Relaxed structures: TiCo2Sn

In TiCo2Sn, every Sn atom was replaced by Be or Mn. Each began in the structure of TiCo2Sn, and the atoms and the lattice relaxed within its symmetry.

TiCo2Sn (Fm-3m), spin-polarized, relaxed in vdW-DF-cx (SIESTA):
{"group": "Fm-3m", "cell": {"a": 6.025}, "sites": [["Co", "8c", 0.25, 0.25, 0.25], ["Sn", "4a", 0, 0, 0], ["Ti", "4b", 0, 0, 0.5]]}

TiCo2Be (Fm-3m), relaxed in PBEsol (VASP):
{"group": "Fm-3m", "cell": {"a": 5.517}, "sites": [["Be", "4a", 0, 0, 0], ["Co", "8c", 0.25, 0.25, 0.25], ["Ti", "4b", 0, 0, 0.5]]}

TiCo2Mn (Fm-3m), spin-polarized, relaxed in PBEsol (VASP):
{"group": "Fm-3m", "cell": {"a": 5.749}, "sites": [["Co", "8c", 0.25, 0.25, 0.25], ["Mn", "4a", 0, 0, 0], ["Ti", "4b", 0, 0, 0.5]]}

TiCo2Mn (Fm-3m), spin-polarized, relaxed in vdW-DF-cx (SIESTA):
{"group": "Fm-3m", "cell": {"a": 5.765}, "sites": [["Co", "8c", 0.25, 0.25, 0.25], ["Mn", "4a", 0, 0, 0], ["Ti", "4b", 0, 0, 0.5]]}
